Crystal record: Sc6HfZrCu4 (I4/mmm)

This crystal was built from Sc3HfCu2 (P4/mmm) by replacing 50% of the Hf by Zr in an ordered pattern.

The geometry is from r2SCAN (500 eV cutoff) under symmetry constraints. Values from the hybrid HSE06, PBEsol and the machine-learned potential PET-OMat-S follow a separate relaxation.

Computing times, on virtual CPUs of a shared Intel Xeon server
Method | k-points | One run
r2SCAN | 7×7×7 | 2.2 min on 2 CPUs
PBEsol | 7×7×7 | 3.1 min on 1 CPU
r2SCAN (second run) | 7×7×7 | 1.8 min on 2 CPUs
HSE06 | 7×7×7 | 3.6 min on 16 CPUs
PET-OMat-S | n/a | under 1 s on 1 CPU
One run is the wall time to compute the 12-atom cell from scratch, at fixed geometry with those k-points, plus any analysis of its bands, orbitals and charges, which differs between methods.

HSE06 tends to make a metal's bands too wide and its moments too large, so a GGA is often nearer to measurement. The density of states is a broadened average over interpolated bands, and can be 20% or more from the value at the Fermi level itself.

data_Sc6HfZrCu4
_symmetry_space_group_name_H-M 'I4/mmm'
_symmetry_Int_Tables_number 139
_cell_length_a 4.553
_cell_length_b 4.553
_cell_length_c 22.136
_cell_angle_alpha 90
_cell_angle_beta 90
_cell_angle_gamma 90
loop_
_atom_site_label
_atom_site_fract_x
_atom_site_fract_y
_atom_site_fract_z
Sc1 0 0.5 0.25
Sc2 0 0.5 0.1025
Cu1 0 0 0.3232
Cu2 0 0 0.1768
Zr1 0 0 0.5
Hf1 0 0 0

Property | Method and value
Formation energy (eV/atom) | r2SCAN gives −0.177, HSE06 gives −0.165, PBEsol gives −0.171, PET-OMat-S gives −0.170
Volume per atom (Å³) | r2SCAN gives 19.12, HSE06 gives 19.53, PBEsol gives 18.46, PET-OMat-S gives 19.23
Bulk modulus (GPa) | PBEsol gives 89, PET-OMat-S gives 80
Density of states within 0.4 eV of E_F (states/eV per atom) | r2SCAN gives 0.91, HSE06 gives 0.73, PBEsol gives 0.99
Shear modulus (GPa) | PBEsol gives 45, PET-OMat-S gives 38
Debye temperature from elasticity (K) | PBEsol gives 347, PET-OMat-S gives 318

It has no band gap in r2SCAN. It has none in HSE06 either.

At 0 K, r2SCAN finds no imaginary vibration at the zone centre.